Orthorhombic BaAu2GeS2Se2 from first principles

This crystal was modelled from SrAu2GeS2Se2 (C2) by rearranging the S and Se atoms into a pattern of space group P21212, then replacing Sr by Ba.

How was it computed?
We optimised the atoms and lattice with plane-wave HSE06 in VASP, keeping the symmetry. We then ran mBEEF (VASP) on the result. For comparison we relaxed it with r2SCAN (VASP).

Computing times, on virtual CPUs of a shared Intel Xeon server
Method | k-points | One run
HSE06 (VASP) | 3×3×2 | not given
r2SCAN (VASP) | 4×4×3 | not given
mBEEF (VASP) | 4×4×3 | not given
rSCAN (GPAW) | 4×4×3 | 28 min on 8 CPUs
M06-2X (VASP) | 2×2×2 | not given
One run is the wall time to compute the 16-atom cell from scratch, at fixed geometry with those k-points, plus any analysis of its bands, orbitals and charges, which differs between methods. Semilocal runs correct the energies, forces and stresses of HSE06 (VASP) for a coarse k-mesh, and a single run's time leaves them out.

The formation energy's elemental references include the S8 molecule. mBEEF is a meta-GGA that was fitted to molecules, solids and adsorption together. mBEEF typically makes a semiconductor's gap 0.5 eV too narrow. The HSE06 k-mesh is coarse, which can put its gap about 0.05 eV off.

Where are the atoms?
data_BaAu2GeS2Se2
_symmetry_space_group_name_H-M 'P21212'
_symmetry_Int_Tables_number 18
_cell_length_a 8.105
_cell_length_b 8.238
_cell_length_c 6.524
_cell_angle_alpha 90
_cell_angle_beta 90
_cell_angle_gamma 90
loop_
_atom_site_label
_atom_site_fract_x
_atom_site_fract_y
_atom_site_fract_z
S1 0.1589 0.338 0.555
Se1 0.3288 0.1696 0.0489
Ge1 0.5 0 0.2528
Ba1 0 0 0.7262
Au1 0.0013 0.3206 0.2576

What does the calculation predict?
Band gap (eV): HSE06 gives 1.72, r2SCAN gives 1.13, mBEEF gives 1.29
Formation energy (eV/atom): HSE06 gives −0.817, r2SCAN gives −0.845
Volume per atom (Å³): HSE06 gives 27.23, r2SCAN gives 26.89
Harmonic-mean electron mass (m_e): r2SCAN gives 0.323, mBEEF gives 0.348

In HSE06 the gap is direct; the valence edge is mainly Au d and Au s. M06-2X typically makes a semiconductor's gap 2.3 eV too wide. The hybrid M06-2X in the program VASP disagrees on the band gap, giving 3.73 eV. PBEsol in the program VASP disagrees on the band gap, giving 0.47 eV. The machine-learned potential MACE-MPA-0+D3(BJ) has no result, as it relaxes the parent to another structure.